Relaxed structures: AuSb2

In AuSb2, one Sb atom in 16 was replaced by P, Pb or Bi. All runs used one cell of 24 atoms, in which the atoms and the lattice relaxed.

AuSb2 (Pa-3), relaxed in r2SCAN (VASP):
{"group": "Pa-3", "cell": {"a": 6.731}, "sites": [["Au", "4a", 0, 0, 0], ["Sb", "8c", 0.1237, 0.6237, 0.8763]]}

P substituting for Sb in AuSb2 (Pa-3), 1 in 16, relaxed in r2SCAN (VASP):
{"group": "R3", "cell": {"a": 9.445, "c": 23.235}, "sites": [["Au", "3a", 0, 0, 0.0005], ["Au", "3a", 0, 0, 0.5007], ["Au", "9b", 0.0209, 0.5097, 0.9987], ["Au", "9b", 0.1673, 0.8323, 0.8338], ["P", "3a", 0, 0, 0.3092], ["Sb", "3a", 0, 0, 0.1979], ["Sb", "3a", 0, 0, 0.6828], ["Sb", "3a", 0, 0, 0.8081], ["Sb", "9b", 0.0002, 0.7502, 0.9376], ["Sb", "9b", 0.0011, 0.2518, 0.0629], ["Sb", "9b", 0.0014, 0.2511, 0.5634], ["Sb", "9b", 0.0855, 0.6684, 0.1038]]}

P substituting for Sb in AuSb2 (Pa-3), 1 in 16, relaxed in PBEsol (VASP):
{"group": "R3", "cell": {"a": 9.344, "c": 23.1}, "sites": [["Au", "3a", 0, 0, 0.0008], ["Au", "3a", 0, 0, 0.5007], ["Au", "9b", 0.0234, 0.5106, 0.9987], ["Au", "9b", 0.1673, 0.8324, 0.8338], ["P", "3a", 0, 0, 0.3102], ["Sb", "3a", 0, 0, 0.1975], ["Sb", "3a", 0, 0, 0.681], ["Sb", "3a", 0, 0, 0.8078], ["Sb", "9b", 0.0004, 0.7512, 0.4374], ["Sb", "9b", 0.0026, 0.7517, 0.9379], ["Sb", "9b", 0.0826, 0.4144, 0.7295], ["Sb", "9b", 0.0834, 0.4163, 0.2301]]}

Pb substituting for Sb in AuSb2 (Pa-3), 1 in 16, relaxed in r2SCAN (VASP):
{"group": "R3", "cell": {"a": 9.561, "c": 23.221}, "sites": [["Au", "3a", 0, 0, 0.0007], ["Au", "3a", 0, 0, 0.4995], ["Au", "9b", 0.0072, 0.5044, 0.9989], ["Au", "9b", 0.167, 0.8325, 0.8337], ["Pb", "3a", 0, 0, 0.6893], ["Sb", "3a", 0, 0, 0.1862], ["Sb", "3a", 0, 0, 0.3091], ["Sb", "3a", 0, 0, 0.8179], ["Sb", "9b", 0.0023, 0.7494, 0.0624], ["Sb", "9b", 0.0024, 0.752, 0.5629], ["Sb", "9b", 0.0829, 0.415, 0.1034], ["Sb", "9b", 0.0842, 0.4152, 0.6045]]}

Pb substituting for Sb in AuSb2 (Pa-3), 1 in 16, relaxed in PBEsol (VASP):
{"group": "R3", "cell": {"a": 9.476, "c": 23.0}, "sites": [["Au", "3a", 0, 0, 0.5007], ["Au", "3a", 0, 0, 0.9994], ["Au", "9b", 0.007, 0.5045, 0.4989], ["Au", "9b", 0.167, 0.8325, 0.3336], ["Pb", "3a", 0, 0, 0.1891], ["Sb", "3a", 0, 0, 0.3188], ["Sb", "3a", 0, 0, 0.6851], ["Sb", "3a", 0, 0, 0.8096], ["Sb", "9b", 0.0005, 0.751, 0.0625], ["Sb", "9b", 0.0006, 0.7487, 0.5622], ["Sb", "9b", 0.001, 0.2516, 0.9371], ["Sb", "9b", 0.0833, 0.4162, 0.1048]]}

Bi substituting for Sb in AuSb2 (Pa-3), 1 in 16, relaxed in r2SCAN (VASP):
{"group": "R3", "cell": {"a": 9.569, "c": 23.243}, "sites": [["Au", "3a", 0, 0, 0.0003], ["Au", "3a", 0, 0, 0.5003], ["Au", "9b", 0.008, 0.5044, 0.9995], ["Au", "9b", 0.1669, 0.334, 0.8335], ["Bi", "3a", 0, 0, 0.6877], ["Sb", "3a", 0, 0, 0.1861], ["Sb", "3a", 0, 0, 0.3095], ["Sb", "3a", 0, 0, 0.8152], ["Sb", "9b", 0.0022, 0.7507, 0.5628], ["Sb", "9b", 0.0029, 0.7508, 0.0626], ["Sb", "9b", 0.0844, 0.4154, 0.6044], ["Sb", "9b", 0.0844, 0.416, 0.1041]]}
